Relaxed structures: Ge3Si3N8

Hydrostatic pressure was applied to Ge3Si3N8. The atoms and the lattice relaxed at each pressure.

Ge3Si3N8 (Cc), relaxed in r2SCAN (VASP):
{"group": "Cc", "cell": {"a": 7.988, "b": 13.812, "c": 5.776, "beta": 90.1}, "sites": [["Ge", "4a", 0.1683, 0.0809, 0.4912], ["Ge", "4a", 0.2032, 0.2876, 0.6973], ["Ge", "4a", 0.3256, 0.244, 0.1922], ["N", "4a", 0.1527, 0.1585, 0.7467], ["N", "4a", 0.1535, 0.1568, 0.2309], ["N", "4a", 0.1843, 0.4972, 0.733], ["N", "4a", 0.2852, 0.3359, 0.9714], ["N", "4a", 0.3581, 0.3046, 0.4709], ["N", "4a", 0.377, 0.0215, 0.4667], ["N", "4a", 0.492, 0.4944, 0.4902], ["N", "4a", 0.498, 0.1605, 0.1309], ["Si", "4a", 0.0382, 0.1275, 0.9904], ["Si", "4a", 0.2884, 0.4612, 0.9877], ["Si", "4a", 0.4754, 0.0388, 0.1966]]}

Ge3Si3N8 (Cc), at 5 GPa, relaxed in r2SCAN (VASP):
{"group": "Cc", "cell": {"a": 7.927, "b": 13.704, "c": 5.733, "beta": 90.1}, "sites": [["Ge", "4a", 0.1682, 0.0811, 0.4926], ["Ge", "4a", 0.2032, 0.2877, 0.6962], ["Ge", "4a", 0.3255, 0.2441, 0.1908], ["N", "4a", 0.1519, 0.1579, 0.2338], ["N", "4a", 0.1551, 0.1583, 0.7492], ["N", "4a", 0.1836, 0.498, 0.7344], ["N", "4a", 0.2853, 0.3361, 0.9704], ["N", "4a", 0.3585, 0.3044, 0.47], ["N", "4a", 0.3766, 0.0219, 0.4658], ["N", "4a", 0.4921, 0.4944, 0.4916], ["N", "4a", 0.498, 0.1604, 0.1257], ["Si", "4a", 0.0386, 0.1277, 0.9918], ["Si", "4a", 0.2882, 0.4614, 0.9884], ["Si", "4a", 0.4751, 0.0387, 0.1955]]}

Ge3Si3N8 (Cc), at 5 GPa, relaxed in PBE (VASP):
{"group": "Cc", "cell": {"a": 7.985, "b": 13.809, "c": 5.776, "beta": 90.09}, "sites": [["Ge", "4a", 0.1681, 0.0812, 0.4925], ["Ge", "4a", 0.2032, 0.288, 0.6965], ["Ge", "4a", 0.3259, 0.2442, 0.1911], ["N", "4a", 0.1525, 0.1578, 0.2332], ["N", "4a", 0.1547, 0.1586, 0.7489], ["N", "4a", 0.1835, 0.4976, 0.7341], ["N", "4a", 0.2854, 0.3363, 0.9708], ["N", "4a", 0.3588, 0.3044, 0.4704], ["N", "4a", 0.3766, 0.0218, 0.4661], ["N", "4a", 0.492, 0.4943, 0.4916], ["N", "4a", 0.4979, 0.1603, 0.1251], ["Si", "4a", 0.0387, 0.1277, 0.9917], ["Si", "4a", 0.2881, 0.4615, 0.9884], ["Si", "4a", 0.4747, 0.0389, 0.1957]]}

Ge3Si3N8 (Cc), at 10 GPa, relaxed in r2SCAN (VASP):
{"group": "Cc", "cell": {"a": 7.871, "b": 13.603, "c": 5.693, "beta": 90.1}, "sites": [["Ge", "4a", 0.168, 0.0814, 0.4939], ["Ge", "4a", 0.2032, 0.2877, 0.6949], ["Ge", "4a", 0.3255, 0.244, 0.1894], ["N", "4a", 0.1503, 0.1591, 0.2365], ["N", "4a", 0.1576, 0.1581, 0.7517], ["N", "4a", 0.183, 0.4989, 0.7359], ["N", "4a", 0.2854, 0.3363, 0.9693], ["N", "4a", 0.359, 0.3041, 0.469], ["N", "4a", 0.3762, 0.0222, 0.4651], ["N", "4a", 0.4922, 0.4944, 0.4933], ["N", "4a", 0.4979, 0.1603, 0.1205], ["Si", "4a", 0.0389, 0.1279, 0.993], ["Si", "4a", 0.288, 0.4616, 0.9891], ["Si", "4a", 0.4748, 0.0385, 0.1944]]}

Ge3Si3N8 (Cc), at 10 GPa, relaxed in PBE (VASP):
{"group": "Cc", "cell": {"a": 7.924, "b": 13.699, "c": 5.732, "beta": 90.09}, "sites": [["Ge", "4a", 0.168, 0.0814, 0.494], ["Ge", "4a", 0.2031, 0.2881, 0.6951], ["Ge", "4a", 0.3258, 0.2442, 0.1895], ["N", "4a", 0.1507, 0.1591, 0.2363], ["N", "4a", 0.1575, 0.1583, 0.7517], ["N", "4a", 0.1828, 0.4986, 0.7357], ["N", "4a", 0.2854, 0.3365, 0.9696], ["N", "4a", 0.3592, 0.3041, 0.4693], ["N", "4a", 0.3762, 0.0222, 0.4652], ["N", "4a", 0.4922, 0.4943, 0.4934], ["N", "4a", 0.4978, 0.1602, 0.1196], ["Si", "4a", 0.039, 0.1279, 0.9931], ["Si", "4a", 0.2878, 0.4617, 0.9891], ["Si", "4a", 0.4744, 0.0387, 0.1945]]}

Ge3Si3N8 (Cc), at 20 GPa, relaxed in r2SCAN (VASP):
{"group": "Cc", "cell": {"a": 7.772, "b": 13.42, "c": 5.619, "beta": 90.1}, "sites": [["Ge", "4a", 0.1677, 0.0818, 0.4967], ["Ge", "4a", 0.2029, 0.2877, 0.6919], ["Ge", "4a", 0.3254, 0.2438, 0.1862], ["N", "4a", 0.1468, 0.1617, 0.2424], ["N", "4a", 0.1629, 0.1577, 0.7573], ["N", "4a", 0.1816, 0.4991, 0.239], ["N", "4a", 0.2856, 0.3367, 0.9668], ["N", "4a", 0.3599, 0.3036, 0.4666], ["N", "4a", 0.3755, 0.023, 0.4632], ["N", "4a", 0.4924, 0.4942, 0.4973], ["N", "4a", 0.4978, 0.16, 0.1104], ["Si", "4a", 0.0395, 0.1284, 0.9958], ["Si", "4a", 0.2875, 0.4619, 0.9905], ["Si", "4a", 0.4744, 0.0383, 0.192]]}

Ge3Si3N8 (Cc), at 20 GPa, relaxed in PBE (VASP):
{"group": "Cc", "cell": {"a": 7.817, "b": 13.498, "c": 5.651, "beta": 90.07}, "sites": [["Ge", "4a", 0.1677, 0.0819, 0.4971], ["Ge", "4a", 0.2028, 0.2882, 0.6918], ["Ge", "4a", 0.3257, 0.2439, 0.1858], ["N", "4a", 0.1467, 0.162, 0.2429], ["N", "4a", 0.1635, 0.1579, 0.7579], ["N", "4a", 0.1811, 0.4991, 0.2392], ["N", "4a", 0.2858, 0.3369, 0.9666], ["N", "4a", 0.3602, 0.3036, 0.4665], ["N", "4a", 0.3753, 0.023, 0.4632], ["N", "4a", 0.4924, 0.4942, 0.4977], ["N", "4a", 0.4977, 0.1599, 0.1085], ["Si", "4a", 0.0397, 0.1285, 0.9962], ["Si", "4a", 0.2874, 0.4621, 0.9907], ["Si", "4a", 0.474, 0.0384, 0.192]]}
